Relaxed structures: NiAl

In NiAl, one Ni atom in 16 was replaced by Nb, W or Ir. All runs used one cell of 32 atoms, in which the atoms and the lattice relaxed.

NiAl (Pm-3m), relaxed in SOGGA (VASP):
{"group": "Pm-3m", "cell": {"a": 2.858}, "sites": [["Al", "1b", 0.5, 0.5, 0.5], ["Ni", "1a", 0, 0, 0]]}

Nb substituting for Ni in NiAl (Pm-3m), 1 in 16, relaxed in r2SCAN (our DFT code):
{"group": "Fm-3m", "cell": {"a": 11.575}, "sites": [["Al", "32f", 0.1243, 0.1243, 0.3757], ["Al", "32f", 0.1301, 0.1301, 0.1301], ["Nb", "4a", 0, 0, 0], ["Ni", "4b", 0, 0, 0.5], ["Ni", "8c", 0.25, 0.25, 0.25], ["Ni", "24d", 0, 0.25, 0.25], ["Ni", "24e", 0, 0, 0.2509]]}

Nb substituting for Ni in NiAl (Pm-3m), 1 in 16, relaxed in PBEsol (our DFT code):
{"group": "Fm-3m", "cell": {"a": 11.566}, "sites": [["Al", "32f", 0.1242, 0.1242, 0.3758], ["Al", "32f", 0.13, 0.13, 0.13], ["Nb", "4a", 0, 0, 0], ["Ni", "4b", 0, 0, 0.5], ["Ni", "8c", 0.25, 0.25, 0.25], ["Ni", "24d", 0, 0.25, 0.25], ["Ni", "24e", 0, 0, 0.2504]]}

Nb substituting for Ni in NiAl (Pm-3m), 1 in 16, relaxed in SOGGA (VASP):
{"group": "Fm-3m", "cell": {"a": 11.548}, "sites": [["Al", "32f", 0.1242, 0.1242, 0.3758], ["Al", "32f", 0.13, 0.13, 0.13], ["Nb", "4a", 0, 0, 0], ["Ni", "4b", 0, 0, 0.5], ["Ni", "8c", 0.25, 0.25, 0.25], ["Ni", "24d", 0, 0.25, 0.25], ["Ni", "24e", 0, 0, 0.2501]]}

Nb substituting for Ni in NiAl (Pm-3m), 1 in 16, relaxed in HSE06 (our DFT code):
{"group": "Fm-3m", "cell": {"a": 11.582}, "sites": [["Al", "32f", 0.1244, 0.1244, 0.3756], ["Al", "32f", 0.1301, 0.1301, 0.1301], ["Nb", "4a", 0, 0, 0], ["Ni", "4b", 0, 0, 0.5], ["Ni", "8c", 0.25, 0.25, 0.25], ["Ni", "24d", 0, 0.25, 0.25], ["Ni", "24e", 0, 0, 0.252]]}

W substituting for Ni in NiAl (Pm-3m), 1 in 16, relaxed in r2SCAN (our DFT code):
{"group": "Fm-3m", "cell": {"a": 11.542}, "sites": [["Al", "32f", 0.1241, 0.1241, 0.3759], ["Al", "32f", 0.1285, 0.1285, 0.1285], ["Ni", "4b", 0, 0, 0.5], ["Ni", "8c", 0.25, 0.25, 0.25], ["Ni", "24d", 0, 0.25, 0.25], ["Ni", "24e", 0, 0, 0.2498], ["W", "4a", 0, 0, 0]]}

W substituting for Ni in NiAl (Pm-3m), 1 in 16, relaxed in PBEsol (our DFT code):
{"group": "Fm-3m", "cell": {"a": 11.536}, "sites": [["Al", "32f", 0.124, 0.124, 0.376], ["Al", "32f", 0.1286, 0.1286, 0.1286], ["Ni", "4b", 0, 0, 0.5], ["Ni", "8c", 0.25, 0.25, 0.25], ["Ni", "24d", 0, 0.25, 0.25], ["Ni", "24e", 0, 0, 0.2493], ["W", "4a", 0, 0, 0]]}

W substituting for Ni in NiAl (Pm-3m), 1 in 16, relaxed in SOGGA (VASP):
{"group": "Fm-3m", "cell": {"a": 11.519}, "sites": [["Al", "32f", 0.124, 0.124, 0.376], ["Al", "32f", 0.1286, 0.1286, 0.1286], ["Ni", "4b", 0, 0, 0.5], ["Ni", "8c", 0.25, 0.25, 0.25], ["Ni", "24d", 0, 0.25, 0.25], ["Ni", "24e", 0, 0, 0.2491], ["W", "4a", 0, 0, 0]]}

W substituting for Ni in NiAl (Pm-3m), 1 in 16, relaxed in HSE06 (our DFT code):
{"group": "Fm-3m", "cell": {"a": 11.549}, "sites": [["Al", "32f", 0.1239, 0.1239, 0.3761], ["Al", "32f", 0.1285, 0.1285, 0.1285], ["Ni", "4b", 0, 0, 0.5], ["Ni", "8c", 0.25, 0.25, 0.25], ["Ni", "24d", 0, 0.25, 0.25], ["Ni", "24e", 0, 0, 0.2496], ["W", "4a", 0, 0, 0]]}

Ir substituting for Ni in NiAl (Pm-3m), 1 in 16, relaxed in r2SCAN (our DFT code):
{"group": "Fm-3m", "cell": {"a": 11.496}, "sites": [["Al", "32f", 0.1243, 0.1243, 0.3757], ["Al", "32f", 0.1275, 0.1275, 0.1275], ["Ir", "4a", 0, 0, 0], ["Ni", "4b", 0, 0, 0.5], ["Ni", "8c", 0.25, 0.25, 0.25], ["Ni", "24d", 0, 0.25, 0.25], ["Ni", "24e", 0, 0, 0.2479]]}

Ir substituting for Ni in NiAl (Pm-3m), 1 in 16, relaxed in PBEsol (our DFT code):
{"group": "Fm-3m", "cell": {"a": 11.491}, "sites": [["Al", "32f", 0.1243, 0.1243, 0.3757], ["Al", "32f", 0.1276, 0.1276, 0.1276], ["Ir", "4a", 0, 0, 0], ["Ni", "4b", 0, 0, 0.5], ["Ni", "8c", 0.25, 0.25, 0.25], ["Ni", "24d", 0, 0.25, 0.25], ["Ni", "24e", 0, 0, 0.2478]]}

Ir substituting for Ni in NiAl (Pm-3m), 1 in 16, relaxed in SOGGA (VASP):
{"group": "Fm-3m", "cell": {"a": 11.474}, "sites": [["Al", "32f", 0.1243, 0.1243, 0.3757], ["Al", "32f", 0.1276, 0.1276, 0.1276], ["Ir", "4a", 0, 0, 0], ["Ni", "4b", 0, 0, 0.5], ["Ni", "8c", 0.25, 0.25, 0.25], ["Ni", "24d", 0, 0.25, 0.25], ["Ni", "24e", 0, 0, 0.2477]]}

Ir substituting for Ni in NiAl (Pm-3m), 1 in 16, relaxed in HSE06 (our DFT code):
{"group": "Fm-3m", "cell": {"a": 11.5}, "sites": [["Al", "32f", 0.1241, 0.1241, 0.3759], ["Al", "32f", 0.1276, 0.1276, 0.1276], ["Ir", "4a", 0, 0, 0], ["Ni", "4b", 0, 0, 0.5], ["Ni", "8c", 0.25, 0.25, 0.25], ["Ni", "24d", 0, 0.25, 0.25], ["Ni", "24e", 0, 0, 0.2462]]}
